Relaxed structures: Ti2SiGe

Biaxial strain was applied to Ti2SiGe in the (001) plane. Positive strain is tensile. Indices refer to the conventional cell of the ordered crystal (Pmmm). The atoms and the rest of the lattice relaxed, so that the only stress is the imposed one.

Ti2SiGe (Pmmm), -3% biaxial strain in the (001) plane, relaxed in PBE (VASP):
{"group": "Pmmm", "cell": {"a": 3.552, "b": 3.674, "c": 4.636}, "sites": [["Ge", "1g", 0, 0.5, 0.5], ["Si", "1f", 0.5, 0.5, 0], ["Ti", "1a", 0, 0, 0], ["Ti", "1d", 0.5, 0, 0.5]]}

Ti2SiGe (Pmmm), -1.5% biaxial strain in the (001) plane, relaxed in PBE (VASP):
{"group": "Pmmm", "cell": {"a": 3.606, "b": 3.731, "c": 4.543}, "sites": [["Ge", "1g", 0, 0.5, 0.5], ["Si", "1f", 0.5, 0.5, 0], ["Ti", "1a", 0, 0, 0], ["Ti", "1d", 0.5, 0, 0.5]]}

Ti2SiGe (Pmmm), +1.5% biaxial strain in the (001) plane, relaxed in PBE (VASP):
{"group": "Pmmm", "cell": {"a": 3.716, "b": 3.845, "c": 4.355}, "sites": [["Ge", "1g", 0, 0.5, 0.5], ["Si", "1f", 0.5, 0.5, 0], ["Ti", "1a", 0, 0, 0], ["Ti", "1d", 0.5, 0, 0.5]]}

Ti2SiGe (Pmmm), +3% biaxial strain in the (001) plane, relaxed in PBE (VASP):
{"group": "Pmmm", "cell": {"a": 3.771, "b": 3.902, "c": 4.237}, "sites": [["Ge", "1g", 0, 0.5, 0.5], ["Si", "1f", 0.5, 0.5, 0], ["Ti", "1a", 0, 0, 0], ["Ti", "1d", 0.5, 0, 0.5]]}

Ti2SiGe (Pmmm), +3% biaxial strain in the (001) plane, other dimensions held, relaxed in PBE (VASP):
{"group": "Pmmm", "cell": {"a": 3.771, "b": 3.902, "c": 4.457}, "sites": [["Ge", "1g", 0, 0.5, 0.5], ["Si", "1f", 0.5, 0.5, 0], ["Ti", "1a", 0, 0, 0], ["Ti", "1d", 0.5, 0, 0.5]]}
